Relaxed structures: AgBiS2

In AgBiS2, every Ag atom was replaced by Cu, In or Hg. Each began in the structure of AgBiS2, and the atoms and the lattice relaxed within its symmetry.

InBiS2 (P3m1), held on the lattice of AgBiS2, relaxed in rev-vdW-DF2 (VASP):
{"group": "P3m1", "cell": {"a": 4.619, "c": 6.023}, "sites": [["Bi", "1c", "2/3", "1/3", 0.4009], ["In", "1b", "1/3", "2/3", 0.9309], ["S", "1b", "1/3", "2/3", 0.4719], ["S", "1c", "2/3", "1/3", 0.9364]]}
